Relaxed structures: YB2

A uniaxial stress strained YB2 along [1-100]. Positive strain is tensile. The atoms and the rest of the lattice relaxed, so that the only stress is the imposed one.

YB2 (P6/mmm), -1.5% uniaxial strain along [1-100], relaxed in PBEsol (GPAW):
{"group": "Cmmm", "cell": {"a": 3.276, "b": 5.582, "c": 3.83}, "sites": [["B", "4j", 0, 0.3339, 0.5], ["Y", "2a", 0, 0, 0]]}

YB2 (P6/mmm), -0.75% uniaxial strain along [1-100], relaxed in PBEsol (GPAW):
{"group": "Cmmm", "cell": {"a": 3.274, "b": 5.625, "c": 3.824}, "sites": [["B", "4j", 0, 0.3337, 0.5], ["Y", "2a", 0, 0, 0]]}

YB2 (P6/mmm), +0.75% uniaxial strain along [1-100], relaxed in PBEsol (GPAW):
{"group": "Cmmm", "cell": {"a": 3.27, "b": 5.71, "c": 3.812}, "sites": [["B", "4j", 0, 0.3329, 0.5], ["Y", "2a", 0, 0, 0]]}

YB2 (P6/mmm), +1.5% uniaxial strain along [1-100], relaxed in PBEsol (GPAW):
{"group": "Cmmm", "cell": {"a": 3.268, "b": 5.752, "c": 3.806}, "sites": [["B", "4j", 0, 0.3324, 0.5], ["Y", "2a", 0, 0, 0]]}

YB2 (P6/mmm), +1.5% uniaxial strain along [1-100], other dimensions held, relaxed in PBEsol (GPAW):
{"group": "Cmmm", "cell": {"a": 3.272, "b": 5.752, "c": 3.818}, "sites": [["B", "4j", 0, 0.3325, 0.5], ["Y", "2a", 0, 0, 0]]}
